Relaxed structures: WP

One point defect at a time was put into WP: P vacancy; W vacancy. The perfect cell has 36 atoms. Its lattice was held, and the atoms relaxed.

A neutral P vacancy in WP (P-6m2), 36-atom cell, relaxed in PBE (VASP):
{"group": "R3m", "cell": {"a": 9.733, "c": 19.29}, "sites": [["P", "3a", 0, 0, 0.1928], ["P", "3a", 0, 0, 0.3626], ["P", "3a", 0, 0, 0.5288], ["P", "3a", 0, 0, 0.693], ["P", "3a", 0, 0, 0.8617], ["P", "18c", 0.0005, 0.3311, 0.8611], ["P", "18c", 0.0065, 0.339, 0.6944], ["W", "9b", 0.218, 0.109, 0.9433], ["W", "9b", 0.2192, 0.1096, 0.112], ["W", "9b", 0.2211, 0.4422, 0.2782], ["W", "9b", 0.2213, 0.4426, 0.1117], ["W", "9b", 0.2216, 0.1108, 0.7765], ["W", "9b", 0.2222, 0.4444, 0.9451]]}

A neutral W vacancy in WP (P-6m2), 36-atom cell, relaxed in PBE (VASP):
{"group": "R3m", "cell": {"a": 9.733, "c": 19.29}, "sites": [["P", "9b", 0.1075, 0.2151, 0.9176], ["P", "9b", 0.1077, 0.2154, 0.0818], ["P", "9b", 0.1081, 0.5541, 0.4162], ["P", "9b", 0.1084, 0.5542, 0.2505], ["P", "9b", 0.1104, 0.2207, 0.4176], ["P", "9b", 0.1107, 0.2214, 0.2496], ["W", "3a", 0, 0, 0.1645], ["W", "3a", 0, 0, 0.3329], ["W", "3a", 0, 0, 0.501], ["W", "3a", 0, 0, 0.6672], ["W", "3a", 0, 0, 0.8345], ["W", "18c", 0.0003, 0.3317, 0.1667], ["W", "18c", 0.001, 0.3354, 0]]}
